Relaxed structures: ThIr3B2

In ThIr3B2, one Ir atom in 18 was replaced by Fe, Ru or Pd. All runs used one cell of 36 atoms, in which the atoms and the lattice relaxed.

ThIr3B2 (P6/mmm), relaxed in r2SCAN:
{"group": "P6/mmm", "cell": {"a": 5.465, "c": 3.232}, "sites": [["B", "2c", "1/3", "2/3", 0], ["Ir", "3g", 0, 0.5, 0.5], ["Th", "1a", 0, 0, 0]]}

ThIr3B2 (P6/mmm), relaxed in PBEsol:
{"group": "P6/mmm", "cell": {"a": 5.438, "c": 3.207}, "sites": [["B", "2c", "1/3", "2/3", 0], ["Ir", "3g", 0, 0.5, 0.5], ["Th", "1a", 0, 0, 0]]}

Fe substituting for Ir in ThIr3B2 (P6/mmm), 1 in 18, relaxed in r2SCAN:
{"group": "C2/m", "cell": {"a": 13.983, "b": 9.433, "c": 8.44, "beta": 116.74}, "sites": [["B", "8j", 0.0819, 0.3394, 0.4198], ["B", "8j", 0.0834, 0.1666, 0.9168], ["B", "8j", 0.2494, 0.1676, 0.7488], ["Fe", "2d", 0, 0.5, 0.5], ["Ir", "2a", 0, 0, 0], ["Ir", "4e", 0.25, 0.25, 0], ["Ir", "4f", 0.25, 0.25, 0.5], ["Ir", "4i", 0.1647, 0.5, 0.3352], ["Ir", "4i", 0.1671, 0, 0.8287], ["Ir", "8j", 0.0825, 0.2551, 0.6668], ["Ir", "8j", 0.0843, 0.2495, 0.1661], ["Th", "4i", 0.0811, 0.5, 0.9108], ["Th", "4i", 0.0824, 0, 0.4145], ["Th", "4i", 0.2475, 0.5, 0.747]]}

Fe substituting for Ir in ThIr3B2 (P6/mmm), 1 in 18, relaxed in PBEsol:
{"group": "C2/m", "cell": {"a": 13.879, "b": 9.384, "c": 8.383, "beta": 116.61}, "sites": [["B", "8j", 0.0822, 0.3411, 0.4196], ["B", "8j", 0.0832, 0.167, 0.9165], ["B", "8j", 0.2493, 0.1681, 0.749], ["Fe", "2d", 0, 0.5, 0.5], ["Ir", "2a", 0, 0, 0], ["Ir", "4e", 0.25, 0.25, 0], ["Ir", "4f", 0.25, 0.25, 0.5], ["Ir", "4i", 0.1666, 0.5, 0.3335], ["Ir", "4i", 0.1668, 0, 0.8301], ["Ir", "8j", 0.0825, 0.2552, 0.6664], ["Ir", "8j", 0.0836, 0.2498, 0.1669], ["Th", "4i", 0.081, 0.5, 0.9111], ["Th", "4i", 0.0825, 0, 0.4154], ["Th", "4i", 0.248, 0.5, 0.7471]]}

Ru substituting for Ir in ThIr3B2 (P6/mmm), 1 in 18, relaxed in r2SCAN:
{"group": "C2/m", "cell": {"a": 13.984, "b": 9.492, "c": 8.443, "beta": 116.68}, "sites": [["B", "8j", 0.0828, 0.3318, 0.4175], ["B", "8j", 0.0837, 0.1657, 0.9167], ["B", "8j", 0.2495, 0.3339, 0.2504], ["Ir", "2a", 0, 0, 0], ["Ir", "4e", 0.25, 0.25, 0], ["Ir", "4f", 0.25, 0.25, 0.5], ["Ir", "4i", 0.1629, 0.5, 0.3374], ["Ir", "4i", 0.1691, 0, 0.8327], ["Ir", "8j", 0.0824, 0.2481, 0.6673], ["Ir", "8j", 0.085, 0.2493, 0.1653], ["Ru", "2d", 0, 0.5, 0.5], ["Th", "4i", 0.0819, 0.5, 0.9135], ["Th", "4i", 0.0835, 0, 0.4157], ["Th", "4i", 0.2473, 0.5, 0.7488]]}

Ru substituting for Ir in ThIr3B2 (P6/mmm), 1 in 18, relaxed in PBEsol:
{"group": "C2/m", "cell": {"a": 13.876, "b": 9.443, "c": 8.385, "beta": 116.51}, "sites": [["B", "8j", 0.0828, 0.3321, 0.4175], ["B", "8j", 0.0836, 0.166, 0.9169], ["B", "8j", 0.2496, 0.3342, 0.2505], ["Ir", "2a", 0, 0, 0], ["Ir", "4e", 0.25, 0.25, 0], ["Ir", "4f", 0.25, 0.25, 0.5], ["Ir", "4i", 0.1637, 0.5, 0.3363], ["Ir", "4i", 0.1685, 0, 0.8334], ["Ir", "8j", 0.0829, 0.2485, 0.6669], ["Ir", "8j", 0.0844, 0.2495, 0.1657], ["Ru", "2d", 0, 0.5, 0.5], ["Th", "4i", 0.082, 0.5, 0.9134], ["Th", "4i", 0.0832, 0, 0.4154], ["Th", "4i", 0.2477, 0.5, 0.7484]]}

Pd substituting for Ir in ThIr3B2 (P6/mmm), 1 in 18, relaxed in r2SCAN:
{"group": "C2/m", "cell": {"a": 14.064, "b": 9.453, "c": 8.477, "beta": 116.94}, "sites": [["B", "8j", 0.0838, 0.1664, 0.9174], ["B", "8j", 0.0849, 0.3307, 0.4159], ["B", "8j", 0.2499, 0.3317, 0.2496], ["Ir", "2a", 0, 0, 0], ["Ir", "4e", 0.25, 0.25, 0], ["Ir", "4f", 0.25, 0.25, 0.5], ["Ir", "4i", 0.1674, 0.5, 0.3322], ["Ir", "4i", 0.1678, 0, 0.8318], ["Ir", "8j", 0.0822, 0.2496, 0.1674], ["Ir", "8j", 0.0824, 0.2515, 0.6665], ["Pd", "2d", 0, 0.5, 0.5], ["Th", "4i", 0.0834, 0, 0.417], ["Th", "4i", 0.0837, 0.5, 0.9204], ["Th", "4i", 0.2476, 0, 0.2488]]}

Pd substituting for Ir in ThIr3B2 (P6/mmm), 1 in 18, relaxed in PBEsol:
{"group": "C2/m", "cell": {"a": 13.958, "b": 9.403, "c": 8.421, "beta": 116.81}, "sites": [["B", "8j", 0.0838, 0.1664, 0.9174], ["B", "8j", 0.0847, 0.3314, 0.4162], ["B", "8j", 0.2498, 0.3317, 0.2496], ["Ir", "2a", 0, 0, 0], ["Ir", "4e", 0.25, 0.25, 0], ["Ir", "4f", 0.25, 0.25, 0.5], ["Ir", "4i", 0.1673, 0, 0.8322], ["Ir", "4i", 0.1677, 0.5, 0.332], ["Ir", "8j", 0.0822, 0.2497, 0.1674], ["Ir", "8j", 0.0828, 0.2514, 0.6662], ["Pd", "2d", 0, 0.5, 0.5], ["Th", "4i", 0.0833, 0, 0.4171], ["Th", "4i", 0.0838, 0.5, 0.92], ["Th", "4i", 0.2477, 0, 0.2489]]}
